Computed properties of CoNi3Se4 (P-43m)

The starting structure is a calculated one from the Alexandria database (agm002264007).

How was it computed?
VASP relaxed the cell in PBEsol, with PBE PAW potentials (Co, Ni, Se), a 450 eV cutoff, Gaussian smearing of 0.1 eV. A copy was also relaxed with the machine-learned potential MACE-MPA-0.

Computing times, on virtual CPUs of a shared AMD EPYC server
Method | k-points | One run
PBEsol (VASP) | 7×7×7 | not given
mBEEF (VASP) | 7×7×7 | not given
r2SCAN (our DFT code) | 7×7×7 | 53 s on 1 CPU
HSE06 (VASP) | 4×4×4 | not given
MACE-MPA-0 | n/a | under 1 s on 1 CPU
PBEsol+DMFT (w2dynamics) | 8×8×8 | not given
One run is the wall time to compute the 8-atom cell from scratch, at fixed geometry with those k-points, plus any analysis of its bands, orbitals and charges, which differs between methods. DMFT's k-points and times are for primitive cells, which can have fewer atoms, and one run covers its bands and all the iterations of its loop.

The orbital moments come from the runs for the magnetic anisotropy, which add spin-orbit coupling to each method's collinear density on a finer k-mesh than the one listed (in the first method, 9×9×9), with the spins along a cube axis. The element is Co. Such a moment is a mean over its atoms, is positive along an atom's spin, and counts only what lies near the atom, in a way that differs between programs. In tests, PBEsol's were about right for Ni, but 25 to 40% below the measured ones for Fe and Co. The spins were started parallel, and another order may lie lower.

Where are the atoms?
The crystal is cubic (P-43m). Its primitive cell in extended XYZ format, in Å:
8
Lattice="0 -3.6862 3.6862 0 3.6862 3.6862 -5.213 0 0" pbc="T T T"
Co -2.607 0 3.686
Ni -2.607 1.843 1.843
Ni -2.607 -1.843 1.843
Ni 0 0 3.686
Se -1.259 0 1.781
Se -3.954 1.905 3.686
Se -1.259 0 5.591
Se -3.954 -1.905 3.686

What does the calculation predict?
Method | Formation energy (eV/atom) | Spin moment per atom (μB) | Volume per atom (Å³) | Orbital moment of the most magnetic element (μB)
PBEsol | −0.278 | 0.17 | 17.71 | 0.037
MACE-MPA-0 | −0.247 | n/a | 18.80 | n/a

It has no band gap in PBEsol, and the states at the Fermi level are mainly Ni d and Se p. The hybrid HSE06 in our DFT code has no result, as its electronic state failed the program's own checks. Dynamical mean-field theory (PBEsol+DMFT in w2dynamics; U = 7.3 eV and J = 0.88 eV on Co d; U = 8.5 eV and J = 0.93 eV on Ni d; a static U of 3 eV on Se p) describes the paramagnet at 600 K. Such results depend on U and J, and some true Mott insulators stay metals. The paramagnet is a Fermi liquid. It has a mass enhancement of 1.5 and no large unscreened d moment.

What is known of its stability?
At 0 K, PBEsol finds no imaginary vibration at the zone centre.